Relaxed structures: Co2MgSi

In Co2MgSi, a fraction x of the Si atoms was replaced by Al. Every composition used one cell of 12 atoms with 3 of these sites, and the atoms and the lattice relaxed.

Co2MgSi (Immm), relaxed in r2SCAN (our DFT code):
{"group": "Immm", "cell": {"a": 3.986, "b": 3.987, "c": 5.636}, "sites": [["Co", "4j", 0, 0.5, 0.25], ["Mg", "2a", 0, 0, 0], ["Si", "2c", 0, 0, 0.5]]}

Co2MgSi (started in Immm), relaxed in PBEsol (our DFT code):
{"group": "Fm-3m", "cell": {"a": 5.636}, "sites": [["Co", "8c", 0.25, 0.25, 0.25], ["Mg", "4a", 0, 0, 0], ["Si", "4b", 0, 0, 0.5]]}

Co2MgSi (started in Immm), relaxed in LDA (VASP):
{"group": "Fm-3m", "cell": {"a": 5.589}, "sites": [["Co", "8c", 0.25, 0.25, 0.25], ["Mg", "4a", 0, 0, 0], ["Si", "4b", 0, 0, 0.5]]}

Co2MgSi (Immm), relaxed in r2SCAN+rVV10 (our DFT code):
{"group": "Immm", "cell": {"a": 3.977, "b": 3.978, "c": 5.623}, "sites": [["Co", "4j", 0, 0.5, 0.25], ["Mg", "2a", 0, 0, 0], ["Si", "2c", 0, 0, 0.5]]}

Co2MgSi (Immm), relaxed in MS0 (VASP):
{"group": "Immm", "cell": {"a": 3.983, "b": 3.984, "c": 5.634}, "sites": [["Co", "4j", 0, 0.5, 0.2499], ["Mg", "2a", 0, 0, 0], ["Si", "2c", 0, 0, 0.5]]}

Co2MgSi (started in Immm), relaxed in HSE06 (our DFT code):
{"group": "Fm-3m", "cell": {"a": 5.614}, "sites": [["Co", "8c", 0.25, 0.25, 0.25], ["Mg", "4a", 0, 0, 0], ["Si", "4b", 0, 0, 0.5]]}

Co6Mg3AlSi2 (Immm), relaxed in PBEsol (our DFT code):
{"group": "Immm", "cell": {"a": 4.016, "b": 5.686, "c": 12.043}, "sites": [["Al", "2b", 0, 0.5, 0.5], ["Co", "4g", 0, 0.2614, 0], ["Co", "8l", 0, 0.2446, 0.3294], ["Mg", "2c", 0, 0, 0.5], ["Mg", "4i", 0, 0, 0.1628], ["Si", "4j", 0, 0.5, 0.1675]]}

Co6Mg3AlSi2 (Immm), relaxed in LDA (VASP):
{"group": "Immm", "cell": {"a": 3.981, "b": 5.635, "c": 11.936}, "sites": [["Al", "2b", 0, 0.5, 0.5], ["Co", "4g", 0, 0.2609, 0], ["Co", "8l", 0, 0.2448, 0.3296], ["Mg", "2c", 0, 0, 0.5], ["Mg", "4i", 0, 0, 0.163], ["Si", "4j", 0, 0.5, 0.1675]]}

Co6Mg3AlSi2 (Immm), relaxed in r2SCAN+rVV10 (our DFT code):
{"group": "Immm", "cell": {"a": 4.009, "b": 5.674, "c": 12.017}, "sites": [["Al", "2b", 0, 0.5, 0.5], ["Co", "4g", 0, 0.2604, 0], ["Co", "8l", 0, 0.2451, 0.3298], ["Mg", "2c", 0, 0, 0.5], ["Mg", "4i", 0, 0, 0.1634], ["Si", "4j", 0, 0.5, 0.1673]]}

Co6Mg3AlSi2 (Immm), relaxed in MS0 (VASP):
{"group": "Immm", "cell": {"a": 4.017, "b": 5.682, "c": 12.043}, "sites": [["Al", "2b", 0, 0.5, 0.5], ["Co", "4g", 0, 0.2597, 0], ["Co", "8l", 0, 0.2454, 0.3301], ["Mg", "2c", 0, 0, 0.5], ["Mg", "4i", 0, 0, 0.1637], ["Si", "4j", 0, 0.5, 0.1671]]}

Co6Mg3AlSi2 (Immm), relaxed in HSE06 (our DFT code):
{"group": "Immm", "cell": {"a": 4.003, "b": 5.662, "c": 11.996}, "sites": [["Al", "2b", 0, 0.5, 0.5], ["Co", "4g", 0, 0.2597, 0], ["Co", "8l", 0, 0.2454, 0.33], ["Mg", "2c", 0, 0, 0.5], ["Mg", "4i", 0, 0, 0.1637], ["Si", "4j", 0, 0.5, 0.167]]}

Co6Mg3Al2Si (Immm), relaxed in PBEsol (our DFT code):
{"group": "Immm", "cell": {"a": 4.053, "b": 5.736, "c": 12.15}, "sites": [["Al", "4j", 0, 0.5, 0.3348], ["Co", "4h", 0, 0.2358, 0.5], ["Co", "8l", 0, 0.2574, 0.1618], ["Mg", "2a", 0, 0, 0], ["Mg", "4i", 0, 0, 0.328], ["Si", "2d", 0, 0.5, 0]]}

Co6Mg3Al2Si (Immm), relaxed in r2SCAN+rVV10 (our DFT code):
{"group": "Immm", "cell": {"a": 4.045, "b": 5.725, "c": 12.128}, "sites": [["Al", "4j", 0, 0.5, 0.3345], ["Co", "4h", 0, 0.2374, 0.5], ["Co", "8l", 0, 0.2566, 0.1623], ["Mg", "2a", 0, 0, 0], ["Mg", "4i", 0, 0, 0.3289], ["Si", "2d", 0, 0.5, 0]]}

Co2MgAl (I4/mmm), relaxed in r2SCAN (our DFT code):
{"group": "I4/mmm", "cell": {"a": 4.092, "c": 5.789}, "sites": [["Al", "2b", 0, 0, 0.5], ["Co", "4d", 0, 0.5, 0.25], ["Mg", "2a", 0, 0, 0]]}

Co2MgAl (started in I4/mmm), relaxed in PBEsol (our DFT code):
{"group": "Immm", "cell": {"a": 4.087, "b": 4.088, "c": 5.783}, "sites": [["Al", "2c", 0, 0, 0.5], ["Co", "4j", 0, 0.5, 0.25], ["Mg", "2a", 0, 0, 0]]}

Co2MgAl (I4/mmm), relaxed in r2SCAN+rVV10 (our DFT code):
{"group": "I4/mmm", "cell": {"a": 4.082, "c": 5.775}, "sites": [["Al", "2b", 0, 0, 0.5], ["Co", "4d", 0, 0.5, 0.25], ["Mg", "2a", 0, 0, 0]]}

Co2MgAl (started in I4/mmm), relaxed in MS0 (VASP):
{"group": "Immm", "cell": {"a": 4.091, "b": 4.093, "c": 5.784}, "sites": [["Al", "2c", 0, 0, 0.5], ["Co", "4j", 0, 0.5, 0.25], ["Mg", "2a", 0, 0, 0]]}
